Relaxed structures: LaGdH6

One point defect at a time was put into LaGdH6: Gd vacancy; La-on-Gd antisite. The perfect cell has 32 atoms. Its lattice was held, and the atoms relaxed.

A neutral Gd vacancy in LaGdH6 (R-3m), 32-atom cell, spin-polarized, relaxed in PBE (VASP):
{"group": "R-3m", "cell": {"a": 7.642, "c": 18.787}, "sites": [["Gd", "9e", 0, 0.5, 0], ["H", "6c", 0, 0, 0.1269], ["H", "6c", 0, 0, 0.2428], ["H", "6c", 0, 0, 0.3719], ["H", "18h", 0.0012, 0.5006, 0.1202], ["H", "18h", 0.0217, 0.5109, 0.2404], ["H", "18h", 0.0304, 0.5152, 0.3738], ["La", "3b", 0, 0, 0.5], ["La", "9d", 0, 0.5, 0.5]]}

A neutral La-on-Gd antisite in LaGdH6 (R-3m), 32-atom cell, spin-polarized, relaxed in PBE (VASP):
{"group": "R-3m", "cell": {"a": 7.642, "c": 18.787}, "sites": [["Gd", "9e", 0, 0.5, 0], ["H", "6c", 0, 0, 0.1243], ["H", "6c", 0, 0, 0.2467], ["H", "6c", 0, 0, 0.3715], ["H", "18h", 0.0011, 0.5005, 0.1201], ["H", "18h", 0.0034, 0.5017, 0.7517], ["H", "18h", 0.0109, 0.5055, 0.3721], ["La", "3a", 0, 0, 0], ["La", "3b", 0, 0, 0.5], ["La", "9d", 0, 0.5, 0.5]]}
